Relaxed structures: Sn4PtS9Se

Sheets with different numbers of layers were taken from layered Sn4PtS9Se, stacked as in the bulk. Each sheet stands free in vacuum, and its atoms and in-plane lattice relaxed.

Sn4PtS9Se (Cm), relaxed in r2SCAN+D3(BJ):
{"group": "Cm", "cell": {"a": 22.195, "b": 3.658, "c": 8.659, "beta": 105.11}, "sites": [["Pt", "2a", 0.3993, 0, 0.2026], ["S", "2a", 0.0161, 0, 0.7205], ["S", "2a", 0.0845, 0.5, 0.0824], ["S", "2a", 0.1155, 0.5, 0.5176], ["S", "2a", 0.1844, 0, 0.8786], ["S", "2a", 0.2152, 0, 0.3122], ["S", "2a", 0.2833, 0.5, 0.6762], ["S", "2a", 0.3263, 0.5, 0.1251], ["S", "2a", 0.3825, 0, 0.464], ["S", "2a", 0.416, 0, 0.9402], ["Se", "2a", 0.4775, 0.5, 0.2891], ["Sn", "2a", 0.0001, 0, 0.0008], ["Sn", "2a", 0.1005, 0.5, 0.802], ["Sn", "2a", 0.1998, 0, 0.5951], ["Sn", "2a", 0.2991, 0.5, 0.3938]]}

Sn4PtS9Se (Cm), relaxed in r2SCAN+D3(BJ)+SOC:
{"group": "Cm", "cell": {"a": 22.201, "b": 3.657, "c": 8.658, "beta": 105.09}, "sites": [["Pt", "2a", 0.3993, 0, 0.2025], ["S", "2a", 0.0162, 0, 0.7205], ["S", "2a", 0.0845, 0.5, 0.0823], ["S", "2a", 0.1155, 0.5, 0.5177], ["S", "2a", 0.1844, 0, 0.8786], ["S", "2a", 0.2152, 0, 0.3123], ["S", "2a", 0.2833, 0.5, 0.6762], ["S", "2a", 0.3262, 0.5, 0.1251], ["S", "2a", 0.3825, 0, 0.4638], ["S", "2a", 0.416, 0, 0.9403], ["Se", "2a", 0.4775, 0.5, 0.2891], ["Sn", "2a", 0.0001, 0, 0.0009], ["Sn", "2a", 0.1005, 0.5, 0.8019], ["Sn", "2a", 0.1998, 0, 0.5952], ["Sn", "2a", 0.299, 0.5, 0.3938]]}

A sheet of Sn4PtS9Se (Cm), 1 layer, relaxed in r2SCAN+D3(BJ):
15
Lattice="15.8545 0.0042 0 -0.4215 3.6274 0 0 0 16.0472" pbc="T T F"
S 0.873 1.94 6.493
Se 13.182 3.37 6.518
S 4.212 0.49 6.58
S 10.508 1.221 6.647
S 7.113 2.665 6.608
Sn 0 0 7.954
Pt 12.485 1.451 7.961
Sn 2.92 2.178 8.014
Sn 6.278 0.73 8.086
Sn 9.194 2.907 8.063
S 14.454 1.68 9.301
S 11.417 3.165 9.289
S 2.04 0.237 9.467
S 4.985 2.418 9.528
S 8.368 0.972 9.555

A sheet of Sn4PtS9Se (Cm), 1 layer, relaxed in rVV10:
15
Lattice="16.1527 0.0041 0 -0.4295 3.6961 0 0 0 16.0472" pbc="T T F"
S 0.894 1.977 6.46
Se 13.423 3.433 6.485
S 4.295 0.499 6.552
S 10.709 1.245 6.628
S 7.249 2.715 6.585
Sn 0.002 0 7.95
Pt 12.719 1.478 7.959
Sn 2.976 2.219 8.012
Sn 6.396 0.743 8.091
Sn 9.365 2.961 8.07
S 14.72 1.711 9.319
S 11.638 3.225 9.312
S 2.076 0.241 9.493
S 8.523 0.99 9.59
S 5.076 2.463 9.56

A sheet of Sn4PtS9Se (Cm), 1 layer, relaxed in r2SCAN+D3(BJ)+SOC:
15
Lattice="15.8533 0.0047 0 -0.4214 3.6263 0 0 0 16.0472" pbc="T T F"
S 0.875 1.939 6.492
Se 13.182 3.37 6.517
S 4.212 0.49 6.579
S 10.507 1.221 6.649
S 7.113 2.664 6.609
Sn 0.001 0 7.952
Pt 12.484 1.451 7.962
Sn 2.92 2.177 8.014
Sn 6.277 0.729 8.086
Sn 9.192 2.906 8.065
S 14.453 1.68 9.3
S 11.416 3.164 9.29
S 2.04 0.237 9.467
S 4.985 2.417 9.528
S 8.366 0.972 9.556

A sheet of Sn4PtS9Se (Cm), 2 layers, relaxed in r2SCAN+D3(BJ):
30
Lattice="15.8563 0.0025 0 -0.422 3.6312 0 0 0 21.8025" pbc="T T F"
S 0.84 1.938 6.418
S 4.196 0.488 6.477
S 7.111 2.666 6.506
Se 13.166 3.37 6.48
S 10.513 1.222 6.588
Pt 12.474 1.45 7.923
Sn 2.899 2.177 7.91
Sn 15.418 3.632 7.898
Sn 6.269 0.729 7.971
Sn 9.185 2.907 7.989
S 11.395 3.164 9.244
S 14.452 1.68 9.256
S 2.039 0.237 9.375
S 4.972 2.418 9.417
S 8.342 0.969 9.456
Se 4.076 0.474 12.376
S 10.52 1.223 12.393
S 7.171 2.673 12.363
S 13.432 3.401 12.414
S 0.969 1.953 12.473
Sn 6.311 0.733 13.829
Pt 2.942 2.182 13.801
Sn 9.234 2.913 13.841
Sn 0.072 0.008 13.882
Sn 12.596 1.464 13.885
S 2.283 0.265 15.122
S 4.896 2.409 15.163
S 8.373 0.973 15.311
S 11.307 3.154 15.333
S 14.675 1.705 15.366

A sheet of Sn4PtS9Se (Cm), 2 layers, relaxed in rVV10:
30
Lattice="16.1817 0.0012 0 -0.4309 3.7084 0 0 0 21.8025" pbc="T T F"
S 0.858 1.979 6.448
S 4.278 0.497 6.518
S 7.247 2.721 6.543
Se 13.421 3.439 6.511
S 10.734 1.247 6.626
Sn 6.393 0.743 8.036
Pt 12.724 1.479 7.987
Sn 2.95 2.222 7.974
Sn 9.37 2.968 8.046
Sn 15.727 3.707 7.952
S 14.739 1.713 9.336
S 11.629 3.231 9.33
S 2.067 0.24 9.466
S 8.513 0.989 9.541
S 5.066 2.468 9.514
Se 4.16 0.483 12.287
S 10.749 1.249 12.289
S 7.32 2.73 12.279
S 13.723 3.474 12.325
S 0.994 1.995 12.398
Pt 3.005 2.229 13.739
Sn 0.08 0.009 13.836
Sn 6.446 0.749 13.778
Sn 12.862 1.495 13.818
Sn 9.431 2.975 13.768
S 2.342 0.272 15.086
S 4.988 2.459 15.127
S 8.559 0.995 15.271
S 14.973 1.74 15.341
S 11.541 3.22 15.288

A sheet of Sn4PtS9Se (Cm), 2 layers, relaxed in r2SCAN+D3(BJ)+SOC:
30
Lattice="15.8557 0.0031 0 -0.4218 3.63 0 0 0 21.8025" pbc="T T F"
S 0.849 1.938 6.414
S 4.202 0.488 6.475
S 7.116 2.666 6.504
Se 13.172 3.37 6.474
S 10.518 1.222 6.586
Pt 12.479 1.45 7.919
Sn 2.905 2.177 7.908
Sn 15.424 3.632 7.892
Sn 6.274 0.729 7.969
Sn 9.189 2.907 7.987
S 14.457 1.68 9.25
S 11.401 3.164 9.241
S 2.044 0.237 9.372
S 4.978 2.418 9.414
S 8.347 0.97 9.453
Se 4.07 0.473 12.377
S 10.515 1.222 12.397
S 7.168 2.672 12.365
S 13.426 3.4 12.418
S 0.964 1.952 12.477
Sn 6.306 0.733 13.83
Pt 2.936 2.181 13.805
Sn 9.229 2.912 13.846
Sn 0.065 0.008 13.885
Sn 12.589 1.463 13.89
S 2.277 0.265 15.126
S 4.89 2.408 15.164
S 8.366 0.972 15.314
S 11.3 3.153 15.337
S 14.668 1.705 15.37
